Crystal record: YSc2AlN4 (Cm)

The starting structure is that of ScN (Fm-3m), with 1/4 of the Sc replaced by Al and 1/4 of the Sc replaced by Y in one ordered arrangement.

The geometry is from PBEsol (VASP, 520 eV cutoff) under symmetry constraints. Single-point runs followed with the hybrid HSE06 (VASP). Values from the machine-learned potential PET-OMAD-S follow a separate relaxation.

Computing times, on virtual CPUs of a shared server
Method | k-points | One run
PBEsol (VASP) | 9×9×5 | 5.1 min on 2 CPUs
HSE06 (VASP) | 5×5×3 | 19 min on 16 CPUs
PET-OMAD-S | n/a | under 1 s on 1 CPU
One run is the wall time to compute the 8-atom cell from scratch, at fixed geometry with those k-points, plus any analysis of its bands, orbitals and charges, which differs between methods.

The HSE06 k-mesh misses a band edge, which was reached by a step of 0.22 eV along the PBEsol bands.

Property | PBEsol | HSE06 | PET-OMAD-S
Band gap (eV) | 0.29 | 1.39 | n/a
Formation energy (eV/atom) | −1.723 | n/a | −1.730
Volume per atom (Å³) | 11.39 | n/a | 11.34
Bulk modulus (GPa) | 184 | n/a | 177
Shear modulus (GPa) | 122 | n/a | 126
Debye temperature from elasticity (K) | 742 | n/a | 752
Highest TO phonon at Γ (cm⁻¹) | 643 | n/a | 652

At 0 K, PBEsol finds no imaginary vibration at the zone centre.

The crystal is monoclinic (Cm). Its primitive cell in extended XYZ format, in Å:
8
Lattice="5.2262 -1.576 0.0519 5.2262 1.576 0.0519 -0.8969 0 5.5222" pbc="T T T"
N 0.796 0 2.173
N 5.731 0 4.805
N 8.692 0 3.537
N 3.824 0 0.59
Al 4.851 0 2.956
Sc 9.537 0 5.592
Sc 1.968 0 4.176
Y 7.602 0 1.489

Y has 6 N at 2.30 to 2.41 Å; Sc has 6 N at 2.16 to 2.35 Å; Al has 5 N at 2.05 to 2.16 Å.